Relaxed structures: Mo2RuCo

One point defect at a time was put into Mo2RuCo: Ru-on-Co antisite; Ru-on-Mo antisite. The perfect cell has 32 atoms. Its lattice was held, and the atoms relaxed.

A neutral Ru-on-Co antisite in Mo2RuCo (P4/mmm), 32-atom cell, relaxed in PBEsol:
{"group": "I4/mmm", "cell": {"a": 7.585, "c": 14.954}, "sites": [["Co", "2b", 0, 0, 0.5], ["Co", "4c", 0, 0.5, 0], ["Co", "8h", 0.2467, 0.2467, 0.5], ["Mo", "16n", 0, 0.2484, 0.3808], ["Mo", "16n", 0, 0.2534, 0.1206], ["Ru", "2a", 0, 0, 0], ["Ru", "4d", 0, 0.5, 0.25], ["Ru", "4e", 0, 0, 0.2487], ["Ru", "8f", 0.25, 0.25, 0.25]]}

A neutral Ru-on-Mo antisite in Mo2RuCo (P4/mmm), 32-atom cell, relaxed in PBEsol:
{"group": "I4mm", "cell": {"a": 7.585, "c": 14.954}, "sites": [["Co", "8d", 0, 0.2461, 0.4999], ["Co", "8d", 0, 0.2485, 0.9994], ["Mo", "2a", 0, 0, 0.1176], ["Mo", "2a", 0, 0, 0.623], ["Mo", "2a", 0, 0, 0.8784], ["Mo", "4b", 0, 0.5, 0.1174], ["Mo", "4b", 0, 0.5, 0.3824], ["Mo", "8c", 0.2474, 0.2474, 0.3802], ["Mo", "8c", 0.2498, 0.2498, 0.1198], ["Ru", "2a", 0, 0, 0.3788], ["Ru", "8d", 0, 0.2472, 0.2509], ["Ru", "8d", 0, 0.2524, 0.7506]]}
